Sr4Fe6SeO16 (Fmm2)

The starting structure is that of Sr4Al6SO16 (I-43m), with Al replaced by Fe, and S replaced by Se.

Method
VASP relaxed the atoms and the lattice in PBE+U, with PBE PAW potentials (O, Fe_pv, Se, Sr_sv), a 520 eV cutoff, Gaussian smearing of 0.05 eV, U = 5.3 eV on Fe d and 3×3×3 k-points along the computed cell's own vectors. r2SCAN was run once at that geometry, with no U, from the same starting spins. The spins are collinear and spin–orbit coupling is left out, so no moment has an orbital part. An atom's moment is the part within a sphere round it, so the atoms' moments needn't add up to the cell's. In a test, such moments on V to Ni lay typically 0.2 to 0.4 μB from measured ordered moments. In a test, a search of spin orders like the one below ended with antiparallel spins for three in four known antiferromagnets, and with parallel ones for seven in eight ferromagnets.

Computing times, on virtual CPUs of a shared Intel Xeon server
Method | k-points | Work | Runs | Total CPU time
PBE+U (VASP) | 3×3×3 | 1 cell of 27 atoms, relaxed | 7 | 2.9 h
r2SCAN (VASP) | 3×3×3 | 1 cell of 27 atoms, fixed geometry | 1 | 82 min
A total includes any relaxation, mostly from another method's geometry, and further runs for band edges, spin states, other properties or references, whose cells and meshes can differ.

A machine-learned potential finds that the relaxed structure, once disturbed, distorts and gains about 29 meV per atom or more. The relaxed crystal lies within 0.1 Å of the higher symmetry I-42m. In a test of crystals so near a higher symmetry, about one in twenty had stopped over 1 meV per atom short of its minimum. The PBE+U formation energy is against the pure elements, each relaxed by the same method but with no U on Fe. It includes the fitted corrections of Wang et al. (2021) that the Materials Project uses: −0.687 eV for each O and −2.256 eV for each Fe. In a test on known compounds, such values lay typically 0.05 eV per atom from measured enthalpies, and over 0.18 in one case of ten. It doesn't show whether the crystal is stable against other compounds.

Structure
The crystal is orthorhombic (Fmm2). Its 27-atom cell in extended XYZ format, in Å:
27
Lattice="-4.8904 4.8904 4.9362 4.8904 -4.8904 4.9362 4.8965 4.8965 -4.9362" pbc="T T T"
O 5.542 -1.464 1.48
O -0.652 3.401 3.435
O 5.549 1.495 -1.501
O 1.47 1.47 4.302
O 1.47 4.245 1.48
O 1.495 5.549 -1.501
O 3.426 3.426 -0.635
O -1.464 5.542 1.48
O -1.463 1.463 5.593
O 3.401 -0.652 3.435
O 1.463 -1.463 5.593
O 3.929 3.929 3.953
O 3.924 -3.924 5.899
O -3.924 3.924 5.899
O 0.967 0.967 8.889
O 4.245 1.47 1.48
Fe 4.893 2.448 0.011
Fe 0.003 4.893 2.465
Fe 2.448 4.893 0.011
Fe 0.003 2.449 4.947
Fe 2.449 0.003 4.947
Fe 4.893 0.003 2.465
Se 0 0 9.861
Sr -1.887 1.887 7.957
Sr 3.018 3.018 -2.996
Sr 1.887 -1.887 7.957
Sr 1.878 1.878 1.941

Spin moments in μB, in the same order of atoms:
PBE+U: −0.01 0.23 0.23 0.00 0.01 −0.23 0.00 0.01 0.00 −0.23 0.00 0.00 0.00 0.00 0.00 −0.01 4.17 4.21 −4.17 4.17 −4.17 −4.21 0.00 0.00 0.00 0.00 0.00
r2SCAN: −0.01 0.31 0.31 0.00 0.01 −0.31 0.00 0.01 0.00 −0.31 0.00 0.00 0.00 0.00 0.00 −0.01 3.92 3.97 −3.92 3.92 −3.92 −3.97 0.00 0.00 0.00 0.00 0.00

Results
Property | Method and value
Net spin moment of the 27-atom cell | PBE+U gives 0.00 μB, r2SCAN gives 0.00 μB
Formation energy | PBE+U gives −2.112 eV/atom
Volume | PBE+U gives 17.51 Å³ per atom

In PBE+U the state given has antiparallel spins that cancel, and a gap at the computed k-points. Its spins started with sizes of 5 μB on Fe. The crystal was first relaxed from a start with parallel spins, and two other patterns of signs were then tried at that geometry. The lower lay 165 meV per atom of Fe below the first state, so it was relaxed in its turn and is the one given. The first had parallel spins, with a net moment of 30.00 μB for this cell. An order that wasn't tried may lie lower. The relaxation kept the symmetry of the atoms and their starting spins. Any distortions of under 0.02 Å were then averaged out. The crystal started in the space group I-43m and ended in Fmm2. That change may belong to this one state at 0 K, and need not be seen in a sample.